Relaxed structures: Sr2TaO4

One point defect at a time was put into Sr2TaO4: O vacancy (next to 2 Ta); O vacancy (next to 1 Ta); Ta interstitial. The perfect cell has 35 atoms. Its lattice was held, and the atoms relaxed.

Sr2TaO4 (I4/mmm), relaxed in PBEsol:
{"group": "I4/mmm", "cell": {"a": 3.995, "c": 12.574}, "sites": [["O", "4c", 0, 0.5, 0], ["O", "4e", 0, 0, 0.1629], ["Sr", "4e", 0, 0, 0.3534], ["Ta", "2a", 0, 0, 0]]}

A neutral O vacancy (next to 2 Ta) in Sr2TaO4 (I4/mmm), 35-atom cell, relaxed in PBEsol:
{"group": "C2/m", "cell": {"a": 12.633, "b": 12.574, "c": 8.933, "beta": 135.0}, "sites": [["O", "2c", 0, 0, 0.5], ["O", "4g", 0, 0.3398, 0], ["O", "4i", 0.0815, 0.5, 0.2887], ["O", "4i", 0.0969, 0, 0.2915], ["O", "4i", 0.2082, 0.5, 0.1256], ["O", "4i", 0.2157, 0, 0.1071], ["O", "8j", 0.0984, 0.1579, 0.8053], ["O", "8j", 0.1895, 0.3383, 0.5871], ["Sr", "4g", 0, 0.1397, 0], ["Sr", "8j", 0.1058, 0.3482, 0.8154], ["Sr", "8j", 0.2037, 0.1442, 0.5826], ["Ta", "2b", 0, 0.5, 0], ["Ta", "4i", 0.0973, 0, 0.7986], ["Ta", "4i", 0.1459, 0.5, 0.5729]]}

A neutral O vacancy (next to 1 Ta) in Sr2TaO4 (I4/mmm), 35-atom cell, relaxed in PBEsol:
{"group": "I4", "cell": {"a": 8.933, "c": 12.574}, "sites": [["O", "2a", 0, 0, 0.3587], ["O", "4b", 0, 0.5, 0.1901], ["O", "8c", 0.0948, 0.7183, 0.5405], ["O", "8c", 0.0988, 0.678, 0.8625], ["O", "8c", 0.0999, 0.2011, 0.1924], ["O", "8c", 0.1015, 0.2001, 0.7118], ["Sr", "2a", 0, 0, 0.5521], ["Sr", "2a", 0, 0, 0.8495], ["Sr", "8c", 0.094, 0.7085, 0.3475], ["Sr", "8c", 0.1079, 0.6927, 0.0529], ["Ta", "2a", 0, 0, 0.183], ["Ta", "8c", 0.1016, 0.6993, 0.7023]]}

A neutral Ta interstitial in Sr2TaO4 (I4/mmm), 35-atom cell, relaxed in PBEsol:
36
Lattice="-5.9922 -1.9974 -6.287 -5.9922 -1.9974 6.287 -1.9974 5.9922 6.287" pbc="T T T"
O -5.828 -1.695 -4.405
O -3.682 -0.455 -2.34
Sr -5.791 -1.782 -1.874
O -7.597 0.152 -1.918
Ta -3.143 0.708 -0.915
O -4.747 1.859 -0.457
O -7.783 -1.921 -0.125
Ta -7.881 0.041 0.08
O -8.01 2.047 0.097
O -2.086 -0.213 0.552
O -6.091 0.019 0.865
Ta -4.168 -0.061 1.252
Sr -9.919 -2.069 1.599
Sr -6.074 2.501 1.658
Sr -1.713 2.037 1.836
Sr -9.938 1.746 1.875
O -8.437 -0.16 1.954
O -4.02 1.304 2.579
Sr -7.246 0.327 3.942
Sr -3.943 3.639 4.082
Sr -12.318 0.259 4.201
O -9.601 2.275 4.155
O -6.099 2.445 4.254
Sr -3.594 -0.04 4.499
Ta -9.801 1.601 5.945
O -12.03 2.053 5.947
O -5.796 0.084 5.95
O -3.912 2.081 6.027
Ta -6.208 -1.881 6.135
Ta -5.92 2.119 6.24
O -7.847 1.944 6.323
O -6.109 4.001 6.686
O -9.988 1.921 7.919
Sr -8.256 3.701 8.041
O -5.767 1.743 8.195
O -8.346 3.622 10.466
